Relaxed structures: Sn2Ge5Si

In Sn2Ge5Si, every Ge atom was replaced by C or Pb. Each began in the structure of Sn2Ge5Si, and the atoms and the lattice relaxed within its symmetry.

Sn2Ge5Si (R3m), relaxed in SCAN (VASP):
{"group": "R3m", "cell": {"a": 4.153, "c": 40.871}, "sites": [["Ge", "3a", 0, 0, 0.1879], ["Ge", "3a", 0, 0, 0.248], ["Ge", "3a", 0, 0, 0.5023], ["Ge", "3a", 0, 0, 0.6867], ["Ge", "3a", 0, 0, 0.7469], ["Si", "3a", 0, 0, 0.0023], ["Sn", "3a", 0, 0, 0.4374], ["Sn", "3a", 0, 0, 0.9385]]}

Sn2Ge5Si (R3m), relaxed in PW91 (SIESTA):
{"group": "R3m", "cell": {"a": 4.236, "c": 41.665}, "sites": [["Ge", "3a", 0, 0, 0.2531], ["Ge", "3a", 0, 0, 0.3135], ["Ge", "3a", 0, 0, 0.4978], ["Ge", "3a", 0, 0, 0.7518], ["Ge", "3a", 0, 0, 0.8121], ["Si", "3a", 0, 0, 0.9978], ["Sn", "3a", 0, 0, 0.0613], ["Sn", "3a", 0, 0, 0.5626]]}

Sn2C5Si (R3m), unstable to distortion according to a learned potential, relaxed in PBE (our DFT code):
{"group": "R3m", "cell": {"a": 3.26, "c": 32.859}, "sites": [["C", "3a", 0, 0, 0.1895], ["C", "3a", 0, 0, 0.234], ["C", "3a", 0, 0, 0.506], ["C", "3a", 0, 0, 0.6961], ["C", "3a", 0, 0, 0.7438], ["Si", "3a", 0, 0, 0.0105], ["Sn", "3a", 0, 0, 0.4399], ["Sn", "3a", 0, 0, 0.9303]]}

Sn2C5Si (R3m), unstable to distortion according to a learned potential, relaxed in SCAN (VASP):
{"group": "R3m", "cell": {"a": 3.252, "c": 32.678}, "sites": [["C", "3a", 0, 0, 0.2561], ["C", "3a", 0, 0, 0.3043], ["C", "3a", 0, 0, 0.494], ["C", "3a", 0, 0, 0.7656], ["C", "3a", 0, 0, 0.8103], ["Si", "3a", 0, 0, 0.9895], ["Sn", "3a", 0, 0, 0.0698], ["Sn", "3a", 0, 0, 0.5603]]}

Sn2C5Si (R3m), unstable to distortion according to a learned potential, relaxed in PW91 (SIESTA):
{"group": "R3m", "cell": {"a": 3.286, "c": 32.987}, "sites": [["C", "3a", 0, 0, 0.1893], ["C", "3a", 0, 0, 0.2345], ["C", "3a", 0, 0, 0.5061], ["C", "3a", 0, 0, 0.6959], ["C", "3a", 0, 0, 0.744], ["Si", "3a", 0, 0, 0.0102], ["Sn", "3a", 0, 0, 0.4399], ["Sn", "3a", 0, 0, 0.9301]]}

Sn2Pb5Si (R3m), unstable to distortion according to a learned potential, relaxed in PBE (our DFT code):
{"group": "R3m", "cell": {"a": 4.778, "c": 47.243}, "sites": [["Pb", "3a", 0, 0, 0.1901], ["Pb", "3a", 0, 0, 0.2544], ["Pb", "3a", 0, 0, 0.4982], ["Pb", "3a", 0, 0, 0.6819], ["Pb", "3a", 0, 0, 0.747], ["Si", "3a", 0, 0, 0.9991], ["Sn", "3a", 0, 0, 0.4357], ["Sn", "3a", 0, 0, 0.9436]]}

Sn2Pb5Si (R3m), unstable to distortion according to a learned potential, relaxed in SCAN (VASP):
{"group": "R3m", "cell": {"a": 4.686, "c": 46.303}, "sites": [["Pb", "3a", 0, 0, 0.1898], ["Pb", "3a", 0, 0, 0.2538], ["Pb", "3a", 0, 0, 0.4986], ["Pb", "3a", 0, 0, 0.6827], ["Pb", "3a", 0, 0, 0.7474], ["Si", "3a", 0, 0, 0.9989], ["Sn", "3a", 0, 0, 0.4361], ["Sn", "3a", 0, 0, 0.9427]]}

Sn2Pb5Si (R3m), unstable to distortion according to a learned potential, relaxed in PW91 (SIESTA):
{"group": "R3m", "cell": {"a": 4.795, "c": 47.445}, "sites": [["Pb", "3a", 0, 0, 0.2531], ["Pb", "3a", 0, 0, 0.3181], ["Pb", "3a", 0, 0, 0.5018], ["Pb", "3a", 0, 0, 0.7456], ["Pb", "3a", 0, 0, 0.8098], ["Si", "3a", 0, 0, 0.0008], ["Sn", "3a", 0, 0, 0.0564], ["Sn", "3a", 0, 0, 0.5643]]}
